Relaxed structures: CuCNS

In CuCNS, one N atom in 8 was replaced by O, Si or Se. All runs used one cell of 32 atoms, in which the atoms and the lattice relaxed.

O substituting for N in CuCNS (P63mc), 1 in 8, spin-polarized, relaxed in r2SCAN (VASP):
{"group": "P3m1", "cell": {"a": 7.554, "c": 10.943}, "sites": [["C", "1a", 0, 0, 0.2794], ["C", "1c", "2/3", "1/3", 0.781], ["C", "3d", 0.1682, 0.3363, 0.7811], ["C", "3d", 0.5006, 0.0011, 0.2813], ["Cu", "1a", 0, 0, 0.9845], ["Cu", "1c", "2/3", "1/3", 0.5021], ["Cu", "3d", 0.1655, 0.331, 0.5025], ["Cu", "3d", 0.5008, 0.0015, 0.0024], ["N", "1c", "2/3", "1/3", 0.6741], ["N", "3d", 0.168, 0.336, 0.6741], ["N", "3d", 0.5007, 0.0014, 0.1743], ["O", "1a", 0, 0, 0.1687], ["S", "1a", 0, 0, 0.4263], ["S", "1c", "2/3", "1/3", 0.9323], ["S", "3d", 0.1681, 0.3363, 0.9324], ["S", "3d", 0.5, 0, 0.4324]]}

O substituting for N in CuCNS (P63mc), 1 in 8, spin-polarized, relaxed in PBEsol (VASP):
{"group": "P3m1", "cell": {"a": 7.5, "c": 10.898}, "sites": [["C", "1a", 0, 0, 0.2801], ["C", "1c", "2/3", "1/3", 0.7807], ["C", "3d", 0.1679, 0.3358, 0.781], ["C", "3d", 0.5006, 0.0012, 0.281], ["Cu", "1a", 0, 0, 0.986], ["Cu", "1c", "2/3", "1/3", 0.5019], ["Cu", "3d", 0.1662, 0.3325, 0.5026], ["Cu", "3d", 0.5008, 0.0016, 0.0022], ["N", "1c", "2/3", "1/3", 0.6729], ["N", "3d", 0.1678, 0.3356, 0.6731], ["N", "3d", 0.5007, 0.0014, 0.1731], ["O", "1a", 0, 0, 0.1689], ["S", "1a", 0, 0, 0.4279], ["S", "1c", "2/3", "1/3", 0.933], ["S", "3d", 0.1681, 0.3362, 0.9333], ["S", "3d", 0.5001, 0.0002, 0.4332]]}

Si substituting for N in CuCNS (P63mc), 1 in 8, spin-polarized, relaxed in r2SCAN (VASP):
{"group": "P3m1", "cell": {"a": 7.555, "c": 11.12}, "sites": [["C", "1a", 0, 0, 0.3201], ["C", "1c", "2/3", "1/3", 0.7773], ["C", "3d", 0.1798, 0.3595, 0.7778], ["C", "3d", 0.5011, 0.0022, 0.2772], ["Cu", "1a", 0, 0, 0.9773], ["Cu", "1c", "2/3", "1/3", 0.5015], ["Cu", "3d", 0.1718, 0.3437, 0.5036], ["Cu", "3d", 0.5006, 0.0011, 0.0022], ["N", "1c", "2/3", "1/3", 0.672], ["N", "3d", 0.185, 0.37, 0.6728], ["N", "3d", 0.5013, 0.0026, 0.1719], ["S", "1a", 0, 0, 0.4677], ["S", "1c", "2/3", "1/3", 0.9268], ["S", "3d", 0.1696, 0.3392, 0.9263], ["S", "3d", 0.5008, 0.0016, 0.4263], ["Si", "1a", 0, 0, 0.1726]]}

Si substituting for N in CuCNS (P63mc), 1 in 8, spin-polarized, relaxed in PBEsol (VASP):
{"group": "P3m1", "cell": {"a": 7.492, "c": 11.07}, "sites": [["C", "1a", 0, 0, 0.3186], ["C", "1c", "2/3", "1/3", 0.7776], ["C", "3d", 0.1808, 0.3615, 0.778], ["C", "3d", 0.5012, 0.0025, 0.2775], ["Cu", "1a", 0, 0, 0.9735], ["Cu", "1c", "2/3", "1/3", 0.5017], ["Cu", "3d", 0.1721, 0.3441, 0.5041], ["Cu", "3d", 0.5005, 0.0011, 0.0025], ["N", "1c", "2/3", "1/3", 0.6712], ["N", "3d", 0.1854, 0.3707, 0.672], ["N", "3d", 0.5014, 0.0028, 0.1713], ["S", "1a", 0, 0, 0.4672], ["S", "1c", "2/3", "1/3", 0.9281], ["S", "3d", 0.17, 0.34, 0.9275], ["S", "3d", 0.5008, 0.0016, 0.4277], ["Si", "1a", 0, 0, 0.1697]]}

Se substituting for N in CuCNS (P63mc), 1 in 8, spin-polarized, relaxed in PBEsol (VASP):
{"group": "P3m1", "cell": {"a": 7.526, "c": 11.055}, "sites": [["C", "1a", 0, 0, 0.3181], ["C", "1c", "2/3", "1/3", 0.7792], ["C", "3d", 0.1822, 0.3643, 0.7791], ["C", "3d", 0.5017, 0.0033, 0.2793], ["Cu", "1a", 0, 0, 0.941], ["Cu", "1c", "2/3", "1/3", 0.5032], ["Cu", "3d", 0.1731, 0.3461, 0.505], ["Cu", "3d", 0.5019, 0.0038, 0.0043], ["N", "1c", "2/3", "1/3", 0.6727], ["N", "3d", 0.1849, 0.3698, 0.6728], ["N", "3d", 0.502, 0.004, 0.173], ["S", "1a", 0, 0, 0.4645], ["S", "1c", "2/3", "1/3", 0.9299], ["S", "3d", 0.1719, 0.3438, 0.9292], ["S", "3d", 0.5011, 0.0023, 0.4297], ["Se", "1a", 0, 0, 0.1637]]}
